InGaAlB2Sb5 (Cm)

This crystal was built from InGaAl3Sb5 (Cm; itself made from GaAl4Sb5 by substitution) by replacing 66.7% of the Al by B in an ordered pattern.

We optimised the atoms and lattice with plane-wave r2SCAN in VASP, keeping the symmetry. We then ran the hybrid HSE06 (VASP) on the result. For comparison we relaxed it with PBEsol (VASP) and the machine-learned potential PET-MAD-S 1.6.

Computing times, on virtual CPUs of a shared Intel Xeon server
Method | k-points | One run
r2SCAN (VASP) | 7×5×7 | not given
r2SCAN (GPAW) | 7×5×7 | 18 min on 8 CPUs
PBEsol (VASP) | 7×5×7 | not given
r2SCAN-L (VASP) | 7×5×7 | not given
HSE06 (VASP) | 8×6×8 | not given
PET-MAD-S 1.6 | n/a | under 1 s on 1 CPU
One run is the wall time to compute the 10-atom cell from scratch, at fixed geometry with those k-points, plus any analysis of its bands, orbitals and charges, which differs between methods. HSE06 (VASP) takes its exact exchange from every second k-point along each axis.

Spin-orbit coupling is left out of the properties listed below, though the crystal holds Sb. The density of states is a broadened average over interpolated bands, and can be 20% or more from the value at the Fermi level itself.

The crystal is monoclinic (Cm). Its primitive cell in POSCAR format:
InGaAlB2Sb5
1.0
0.7775 -4.0342 0
-1.5934 -0.3071 -5.7574
10.1682 4.0517 0.0616
B Al Ga In Sb
2 1 1 1 5
Direct
0.393 0.3884 0.786
0.2076 0.2084 0.4152
0.8029 0.8032 0.6057
0.9975 0.9946 0.995
0.5988 0.5956 0.1976
0.4817 0.2448 0.9634
0.9007 0.6068 0.8013
0.2998 0.0798 0.5996
0.7055 0.415 0.411
0.1126 0.9135 0.2252

Band gap (eV): r2SCAN gives 0.04, HSE06 gives 0.43, PBEsol gives 0.00
Formation energy (eV/atom): r2SCAN gives 0.132, PBEsol gives 0.222, PET-MAD-S 1.6 gives 0.121
Volume per atom (Å³): r2SCAN gives 25.39, PBEsol gives 24.98, PET-MAD-S 1.6 gives 25.17
Bulk modulus (GPa): PET-MAD-S 1.6 gives 63
Density of states within 0.4 eV of E_F (states/eV per atom): PBEsol gives 0.08

The r2SCAN gap is so narrow that the bands may be crossed or inverted.

At 0 K, PET-MAD-S 1.6 finds no imaginary vibration in a supercell of 80 atoms. In r2SCAN it is unstable against its elements.